Monoclinic ZnCd3S2Te2 from first principles

ZnCd3S2Te2 was modelled from MgCd3S2Te2 (Cm; itself made from CdTe by substitution) by replacing Mg by Zn.

How was it computed?
We optimised the atoms and lattice with plane-wave r2SCAN in our DFT code, keeping the symmetry. We then ran the hybrid HSE06 (our DFT code) on the result. For comparison we relaxed it with PBEsol (our DFT code).

Computing times, on virtual CPUs of a shared AMD EPYC server
Method | k-points | One run
r2SCAN (our DFT code) | 6×6×4 | 2.6 min on 1 CPU
PBEsol (our DFT code) | 6×6×4 | 98 s on 1 CPU
r2SCAN+D3(BJ) (VASP) | 6×6×4 | not given
HSE06 (our DFT code) | 4×4×2 | 74 s on 2 CPUs
r2SCAN50 (our DFT code) | 4×4×2 | 2.8 min on 2 CPUs
One run is the wall time to compute the 8-atom cell from scratch, at fixed geometry with those k-points, plus any analysis of its bands, orbitals and charges, which differs between methods.

Spin-orbit coupling is left out of the properties listed below, though the crystal holds Te. The formation energy's elemental references include the S8 molecule.

Where are the atoms?
The crystal is monoclinic, Cm (No. 8), with a = 14.260 Å, b = 4.296 Å, c = 7.493 Å, β = 100.8°. Its sites are Zn 2a (0.4927, 0, 0.518); S 2a (0.3264, 0, 0.454), 2a (0.0487, 0, 0.659); Cd 2a (0.0085, 0, 0.978), 2a (0.2312, 0, 0.715), 2a (0.7679, 0, 0.282); Te 2a (0.5668, 0, 0.216), 2a (0.8078, 0, 0.930).

What does the calculation predict?
Property | Method and value
Band gap (eV) | r2SCAN gives 1.00, HSE06 gives 1.42, PBEsol gives 0.49
Formation energy (eV/atom) | r2SCAN gives −0.668, PBEsol gives −0.494
Volume per atom (Å³) | r2SCAN gives 28.18, PBEsol gives 27.41
Bulk modulus (GPa) | PBEsol gives 52

In r2SCAN the gap is direct; the valence edge is mainly Te p. r2SCAN50 typically makes a semiconductor's gap 2.2 eV too wide. The hybrid r2SCAN50 in our DFT code disagrees on the band gap, giving 3.74 eV.

What is known of its stability?
At 0 K, r2SCAN finds no imaginary vibration at the zone centre.